Computed properties of Ag2PbGeCl6 (R3)

This crystal was built from Li2PbGeCl6 (R3) by replacing Li by Ag.

The geometry is from HSE06 (our DFT code, 420 eV cutoff) under symmetry constraints. Single-point runs followed with G0W0@HSE06 (VASP). Values from r2SCAN (our DFT code) and the machine-learned potential MACE-MPA-0 follow a separate relaxation.

Computing times, on virtual CPUs of a shared Intel Xeon server
Method | k-points | One run
HSE06 (our DFT code) | 3×3×3 | 78 s on 2 CPUs
r2SCAN (our DFT code) | 5×5×5 | 1.8 min on 1 CPU
r2SCAN+rVV10 (our DFT code) | 5×5×5 | 68 s on 1 CPU
HISS (our DFT code) | 3×3×3 | 83 s on 2 CPUs
G0W0@HSE06 (VASP) | 2×2×2 | not given
evGW@r2SCAN (VASP) | 2×2×2 | not given
G0W0+BSE (VASP) | 4×4×4 | not given
MACE-MPA-0 | n/a | under 1 s on 1 CPU
One run is the wall time to compute the 10-atom cell from scratch, at fixed geometry with those k-points, plus any analysis of its bands, orbitals and charges, which differs between methods. Semilocal runs correct the energies, forces and stresses of HSE06 (our DFT code) and HISS (our DFT code) for a coarse k-mesh, and a single run's time leaves them out. The time of a method with +BSE in its name includes its semilocal bands and screening, but not the run whose gap it borrows.

The G0W0@HSE06 gap is rough, as its basis and k-mesh aren't fully converged. Spin-orbit coupling is left out of the properties listed below, though the crystal holds Pb.

Property | Method and value
Band gap (eV) | HSE06 gives 4.29, G0W0@HSE06 gives 5.35, r2SCAN gives 3.36
Formation energy (eV/atom) | HSE06 gives −0.848, r2SCAN gives −0.914, MACE-MPA-0 gives −0.876
Volume per atom (Å³) | HSE06 gives 29.34, r2SCAN gives 27.76, MACE-MPA-0 gives 28.94
Bulk modulus (GPa) | MACE-MPA-0 gives 13
Harmonic-mean electron mass (m_e) | r2SCAN gives 0.945
Shear modulus (GPa) | MACE-MPA-0 gives 4

evGW@r2SCAN tends to overestimate gaps. The self-consistent evGW@r2SCAN in the program VASP gives a band gap of 5.66 eV. Local-orbital LDA in the program SIESTA has no result, as it relaxes the crystal to another structure. Excitons were added by the Bethe-Salpeter equation (G0W0+BSE, in VASP), on r2SCAN bands moved rigidly to the gap of G0W0@HSE06. In tests, such excitons' binding energies lay 10 to 90% above those of published calculations. The ions are held still. In a polar crystal their screening weakens the real binding, at times severalfold if it is well under 1 eV. The equation's k-mesh and limited bands can put its refractive index 5% off, or 10% near the absorption edge. Too narrow a borrowed gap puts the excitons too low by as much, and an index too high. In G0W0+BSE, the lowest direct exciton's binding energy is 1.06 eV, the lowest bright exciton's energy is 4.53 eV and the mean refractive index at 589 nm is 1.98. The binding energy counts from the smallest direct gap, and that exciton is dark or weak.

At 0 K, HSE06 finds no imaginary vibration at the zone centre.

The crystal is trigonal, R3 (No. 146, hexagonal axes), with a = 7.198 Å, c = 19.618 Å. Its sites are Ag 3a (0, 0, 0.9943), 3a (0, 0, 0.4581); Cl 9b (0.0143, 0.2979, 0.0959), 9b (0.0361, 0.6237, 0.2621); Ge 3a (0, 0, 0.6638); Pb 3a (0, 0, 0.1842). Ge has 3 Cl at 2.41 Å; Pb has 3 Cl at 2.72 Å.